Relaxed structures: Rb2In2As2O

Films of Rb2In2As2O with (010) faces were cut to different thicknesses. Each has the bulk's composition, and bare surfaces. Indices refer to the conventional cell of the ordered crystal (C2/m). The in-plane lattice was held at the bulk's, and all atoms relaxed.

The (010) surface of Rb2In2As2O (C2/m), 4.3 Å film, relaxed in HSE06 (VASP):
14
Lattice="11.293 -0.1168 0 -0.9643 8.1067 0 0 0 15.1375" pbc="T T F"
Rb 9.359 1.871 5.603
Rb 0.969 6.119 5.603
O 0 0 6.261
In 1.431 1.157 7.183
In 8.898 6.833 7.183
As 3.904 0.361 7.253
As 6.425 7.629 7.253
As 1.261 3.634 7.884
As 9.068 4.355 7.884
In 3.734 2.838 7.954
In 6.595 5.152 7.954
O 5.164 3.995 8.877
Rb 7.098 2.007 9.535
Rb 3.231 5.983 9.535

The (010) surface of Rb2In2As2O (C2/m), 4.3 Å film, relaxed in PBEsol (VASP):
14
Lattice="11.168 0.0036 0 -0.8693 7.9477 0 0 0 15.1375" pbc="T T F"
Rb 9.248 1.963 5.615
Rb 1.051 5.988 5.615
O 0 0 6.197
As 3.952 0.385 7.155
In 1.442 1.144 7.159
In 8.857 6.807 7.159
As 6.346 7.566 7.155
In 3.708 2.832 7.979
As 1.197 3.591 7.983
As 9.102 4.36 7.983
In 6.591 5.119 7.979
O 5.149 3.976 8.941
Rb 7.069 2.016 9.522
Rb 3.229 5.935 9.522

The (010) surface of Rb2In2As2O (C2/m), 4.3 Å film, relaxed in r2SCAN (VASP):
14
Lattice="11.2788 -0.0467 0 -0.9137 8.0176 0 0 0 15.1375" pbc="T T F"
Rb 9.358 1.92 5.574
Rb 1.007 6.051 5.574
O 0 0 6.24
As 3.913 0.356 7.205
In 1.431 1.156 7.193
In 8.934 6.815 7.193
As 6.452 7.615 7.205
In 3.751 2.83 7.945
As 1.27 3.629 7.932
As 9.095 4.342 7.932
In 6.614 5.141 7.945
O 5.183 3.985 8.897
Rb 7.103 2.019 9.564
Rb 3.262 5.952 9.564

The (010) surface of Rb2In2As2O (C2/m), 6.4 Å film, relaxed in HSE06 (VASP):
21
Lattice="11.293 -0.1168 0 -0.9643 8.1067 0 0 0 17.2751" pbc="T T F"
As 3.022 0.563 6.238
As 7.307 7.427 6.238
Rb 10.643 1.77 6.451
Rb -0.314 6.22 6.451
In 3.431 2.989 6.784
In 6.897 5.001 6.784
O 5.164 3.995 6.89
O 0 0 8.638
In 1.928 0.842 8.638
Rb 6.34 1.669 8.638
As 1.657 3.73 8.638
As 8.672 4.26 8.638
Rb 3.989 6.321 8.638
In 8.401 7.148 8.638
O 5.164 3.995 10.385
In 3.431 2.989 10.491
In 6.897 5.001 10.491
Rb 10.643 1.77 10.824
Rb -0.314 6.22 10.824
As 3.022 0.563 11.038
As 7.307 7.427 11.038

The (010) surface of Rb2In2As2O (C2/m), 6.4 Å film, relaxed in PBEsol (VASP):
21
Lattice="11.168 0.0036 0 -0.8693 7.9477 0 0 0 17.2751" pbc="T T F"
As 3.019 0.545 6.23
As 7.28 7.406 6.23
Rb 10.54 1.852 6.491
Rb -0.241 6.099 6.491
In 3.401 2.982 6.77
In 6.898 4.969 6.77
O 5.149 3.976 6.958
O 0 0 8.638
In 1.95 0.835 8.638
Rb 6.259 1.74 8.638
As 1.63 3.702 8.638
As 8.668 4.249 8.638
Rb 4.04 6.211 8.638
In 8.349 7.116 8.638
O 5.149 3.976 10.317
In 3.401 2.982 10.505
In 6.898 4.969 10.505
Rb 10.54 1.852 10.784
Rb -0.241 6.099 10.784
As 3.019 0.545 11.045
As 7.28 7.406 11.045

The (010) surface of Rb2In2As2O (C2/m), 6.4 Å film, relaxed in r2SCAN (VASP):
21
Lattice="11.2788 -0.0467 0 -0.9137 8.0176 0 0 0 17.2751" pbc="T T F"
As 3.041 0.554 6.234
As 7.324 7.417 6.234
Rb 10.63 1.838 6.462
Rb -0.265 6.133 6.462
In 3.434 2.991 6.765
In 6.932 4.98 6.765
O 5.183 3.985 6.929
O 0 0 8.638
In 1.943 0.838 8.638
Rb 6.305 1.699 8.638
As 1.667 3.723 8.638
As 8.699 4.248 8.638
Rb 4.06 6.272 8.638
In 8.422 7.133 8.638
O 5.183 3.985 10.346
In 3.434 2.991 10.51
In 6.932 4.98 10.51
Rb 10.63 1.838 10.813
Rb -0.265 6.133 10.813
As 3.041 0.554 11.041
As 7.324 7.417 11.041

The (010) surface of Rb2In2As2O (C2/m), 8.6 Å film, relaxed in HSE06 (VASP):
28
Lattice="11.293 -0.1168 0 -0.9643 8.1067 0 0 0 19.4126" pbc="T T F"
As 3.126 0.45 6.34
As 7.203 7.54 6.34
Rb 10.618 1.789 6.518
Rb -0.289 6.2 6.518
In 3.455 2.914 6.765
O 5.164 3.995 6.826
In 6.873 5.076 6.765
Rb 6.267 1.753 8.467
Rb 4.062 6.237 8.467
O 0 0 8.634
As 1.704 3.644 8.603
As 8.624 4.346 8.603
In 1.902 0.839 8.671
In 8.427 7.151 8.671
In 3.262 3.156 10.742
In 7.066 4.834 10.742
As 3.46 0.351 10.81
O 5.164 3.995 10.779
As 6.869 7.639 10.81
Rb 10.191 2.125 10.945
Rb 0.138 5.865 10.945
O 0 0 12.587
In 1.709 1.081 12.647
In 8.62 6.909 12.647
Rb 5.839 2.089 12.894
Rb 4.489 5.901 12.894
As 2.039 3.545 13.073
As 8.29 4.445 13.073

The (010) surface of Rb2In2As2O (C2/m), 8.6 Å film, relaxed in PBEsol (VASP):
28
Lattice="11.168 0.0036 0 -0.8693 7.9477 0 0 0 19.4126" pbc="T T F"
As 3.148 0.418 6.35
As 7.151 7.534 6.35
Rb 10.504 1.875 6.559
Rb -0.205 6.076 6.559
In 3.427 2.9 6.744
In 6.872 5.052 6.744
O 5.149 3.976 6.887
Rb 6.169 1.836 8.536
Rb 4.129 6.116 8.536
O 0 0 8.628
As 1.684 3.629 8.598
As 8.614 4.322 8.598
In 1.919 0.837 8.67
In 8.38 7.114 8.67
In 3.231 3.139 10.743
In 7.068 4.813 10.743
As 3.465 0.347 10.814
O 5.149 3.976 10.784
As 6.834 7.605 10.814
Rb 10.148 2.144 10.876
Rb 0.151 5.808 10.876
O 0 0 12.526
In 1.723 1.076 12.668
In 8.576 6.875 12.668
Rb 5.813 2.104 12.854
Rb 4.485 5.848 12.854
As 2.002 3.558 13.062
As 8.297 4.393 13.062

The (010) surface of Rb2In2As2O (C2/m), 8.6 Å film, relaxed in r2SCAN (VASP):
28
Lattice="11.2788 -0.0467 0 -0.9137 8.0176 0 0 0 19.4126" pbc="T T F"
As 3.148 0.435 6.327
As 7.217 7.535 6.327
Rb 10.603 1.863 6.52
Rb -0.237 6.108 6.52
In 3.46 2.91 6.741
In 6.905 5.06 6.741
O 5.183 3.985 6.874
Rb 6.22 1.798 8.523
Rb 4.145 6.173 8.523
O 0 0 8.635
As 1.719 3.638 8.601
As 8.646 4.333 8.601
In 1.918 0.833 8.658
In 8.447 7.138 8.658
As 3.464 0.347 10.811
In 3.265 3.152 10.755
O 5.183 3.985 10.777
In 7.1 4.819 10.755
As 6.901 7.624 10.811
Rb 10.241 2.141 10.889
Rb 0.124 5.83 10.889
O 0 0 12.539
In 1.723 1.075 12.672
In 8.642 6.896 12.672
Rb 5.859 2.076 12.892
Rb 4.506 5.895 12.892
As 2.035 3.55 13.086
As 8.331 4.421 13.086

The (010) surface of Rb2In2As2O (C2/m), 10.7 Å film, relaxed in HSE06 (VASP):
35
Lattice="11.293 -0.1168 0 -0.9643 8.1067 0 0 0 21.5501" pbc="T T F"
As 3.071 0.519 6.268
As 7.258 7.471 6.268
Rb 10.596 1.792 6.477
Rb -0.268 6.197 6.477
In 3.431 2.966 6.769
In 6.898 5.024 6.769
O 5.164 3.995 6.886
Rb 6.237 1.747 8.528
Rb 4.092 6.243 8.528
In 1.899 0.888 8.614
As 1.695 3.695 8.628
As 8.633 4.295 8.628
In 8.43 7.102 8.614
O 0 0 8.668
As 3.389 0.463 10.775
Rb 10.442 1.913 10.775
In 3.281 3.179 10.775
O 5.164 3.995 10.775
In 7.047 4.811 10.775
Rb -0.114 6.077 10.775
As 6.939 7.526 10.775
O 0 0 12.882
In 1.899 0.888 12.936
As 1.695 3.695 12.923
As 8.633 4.295 12.923
In 8.43 7.102 12.936
Rb 6.237 1.747 13.022
Rb 4.092 6.243 13.022
O 5.164 3.995 14.664
In 3.431 2.966 14.781
In 6.898 5.024 14.781
Rb 10.596 1.792 15.073
Rb -0.268 6.197 15.073
As 3.071 0.519 15.282
As 7.258 7.471 15.282

The (010) surface of Rb2In2As2O (C2/m), 10.7 Å film, relaxed in PBEsol (VASP):
35
Lattice="11.168 0.0036 0 -0.8693 7.9477 0 0 0 21.5501" pbc="T T F"
As 3.088 0.497 6.271
As 7.211 7.454 6.271
Rb 10.482 1.876 6.525
Rb -0.183 6.076 6.525
In 3.4 2.959 6.758
In 6.899 4.992 6.758
O 5.149 3.976 6.957
In 1.914 0.887 8.61
Rb 6.151 1.82 8.585
As 1.668 3.682 8.633
As 8.63 4.269 8.633
Rb 4.148 6.131 8.585
In 8.385 7.065 8.61
O 0 0 8.653
As 3.391 0.449 10.775
Rb 10.374 1.952 10.775
In 3.252 3.161 10.775
O 5.149 3.976 10.775
In 7.046 4.791 10.775
Rb -0.075 5.999 10.775
As 6.908 7.502 10.775
O 0 0 12.897
In 1.914 0.887 12.94
As 1.668 3.682 12.917
As 8.63 4.269 12.917
In 8.385 7.065 12.94
Rb 6.151 1.82 12.966
Rb 4.148 6.131 12.966
O 5.149 3.976 14.593
In 3.4 2.959 14.792
In 6.899 4.992 14.792
Rb 10.482 1.876 15.025
Rb -0.183 6.076 15.025
As 3.088 0.497 15.279
As 7.211 7.454 15.279

The (010) surface of Rb2In2As2O (C2/m), 10.7 Å film, relaxed in r2SCAN (VASP):
35
Lattice="11.2788 -0.0467 0 -0.9137 8.0176 0 0 0 21.5501" pbc="T T F"
As 3.099 0.509 6.257
As 7.266 7.462 6.257
Rb 10.577 1.862 6.48
Rb -0.212 6.109 6.48
In 3.434 2.968 6.747
In 6.932 5.003 6.747
O 5.183 3.985 6.929
O 0 0 8.647
In 1.911 0.885 8.598
Rb 6.202 1.777 8.561
As 1.703 3.696 8.622
As 8.662 4.275 8.622
Rb 4.163 6.193 8.561
In 8.454 7.086 8.598
As 3.388 0.458 10.775
Rb 10.466 1.949 10.775
In 3.282 3.179 10.775
O 5.183 3.985 10.775
In 7.083 4.792 10.775
Rb -0.1 6.021 10.775
As 6.977 7.513 10.775
O 0 0 12.903
As 1.703 3.696 12.928
As 8.662 4.275 12.928
In 1.911 0.885 12.952
Rb 6.202 1.777 12.989
Rb 4.163 6.193 12.989
In 8.454 7.086 12.952
O 5.183 3.985 14.621
In 3.434 2.968 14.803
In 6.932 5.003 14.803
Rb 10.577 1.862 15.07
Rb -0.212 6.109 15.07
As 3.099 0.509 15.293
As 7.266 7.462 15.293
